Au2CuSn (P21/m)

Au2CuSn was derived from Ag2CuSn (P21/m; itself made from Ag3Sn by substitution) by replacing Ag by Au.

PBEsol: plane-wave DFT (GPAW), gave the structure
PET-MAD-S 1.6: machine-learned potential, relaxed for itself

Computing times, on virtual CPUs of a shared server
Method | k-points | One run
PBEsol (GPAW) | 8×9×7 | 3.3 min on 8 CPUs
r2SCAN+D3(BJ) (VASP) | 8×9×7 | not given
PET-MAD-S 1.6 | n/a | under 1 s on 1 CPU
One run is the wall time to compute the 8-atom cell from scratch, at fixed geometry with those k-points, plus any analysis of its bands, orbitals and charges, which differs between methods.

The density of states is a broadened average over interpolated bands, and can be 20% or more from the value at the Fermi level itself.

Method | Formation energy (eV/atom) | Volume per atom (Å³) | Bulk modulus (GPa) | Density of states at E_F (states/eV per atom)
PBEsol | −0.076 | 17.32 | n/a | 0.28
PET-MAD-S 1.6 | 0.011 | 17.84 | 93 | n/a

It has no band gap in PBEsol.

At 0 K, PET-MAD-S 1.6 finds a vibration that is very soft or unstable.

The crystal is monoclinic, P21/m (No. 11), with a = 5.275 Å, b = 4.495 Å, c = 5.867 Å, β = 95.2°. Its sites are Cu 2e (0.131, 3/4, 0.522); Au 2e (0.300, 1/4, 0.741), 2e (0.176, 3/4, 0.024); Sn 2e (0.351, 1/4, 0.271).